Relaxed structures: Mg2SnGeP4

In Mg2SnGeP4, every Mg atom was replaced by Be or Cu. Each began in the structure of Mg2SnGeP4, and the atoms and the lattice relaxed within its symmetry.

Mg2SnGeP4 (I-4), relaxed in SOGGA11 (VASP):
{"group": "I-4", "cell": {"a": 5.895, "c": 10.831}, "sites": [["Ge", "2c", 0, 0.5, 0.25], ["Mg", "2a", 0, 0, 0], ["Mg", "2d", 0, 0.5, 0.75], ["P", "8g", 0.2316, 0.2662, 0.3684], ["Sn", "2b", 0, 0, 0.5]]}

Be2SnGeP4 (I-4), relaxed in PBEsol (VASP):
{"group": "I-4", "cell": {"a": 5.268, "c": 10.601}, "sites": [["Be", "2a", 0, 0, 0], ["Be", "2d", 0, 0.5, 0.75], ["Ge", "2c", 0, 0.5, 0.25], ["P", "8g", 0.2087, 0.2349, 0.8697], ["Sn", "2b", 0, 0, 0.5]]}

Be2SnGeP4 (I-4), relaxed in SOGGA11 (VASP):
{"group": "I-4", "cell": {"a": 5.278, "c": 10.639}, "sites": [["Be", "2a", 0, 0, 0], ["Be", "2d", 0, 0.5, 0.75], ["Ge", "2c", 0, 0.5, 0.25], ["P", "8g", 0.2072, 0.2333, 0.8692], ["Sn", "2b", 0, 0, 0.5]]}

Cu2SnGeP4 (I-4), relaxed in PBEsol (VASP):
{"group": "I-4", "cell": {"a": 5.38, "c": 10.795}, "sites": [["Cu", "2a", 0, 0, 0], ["Cu", "2d", 0, 0.5, 0.75], ["Ge", "2c", 0, 0.5, 0.25], ["P", "8g", 0.2185, 0.234, 0.8677], ["Sn", "2b", 0, 0, 0.5]]}

Cu2SnGeP4 (I-4), relaxed in SOGGA11 (VASP):
{"group": "I-4", "cell": {"a": 5.436, "c": 10.887}, "sites": [["Cu", "2a", 0, 0, 0], ["Cu", "2d", 0, 0.5, 0.75], ["Ge", "2c", 0, 0.5, 0.25], ["P", "8g", 0.2244, 0.2323, 0.8671], ["Sn", "2b", 0, 0, 0.5]]}
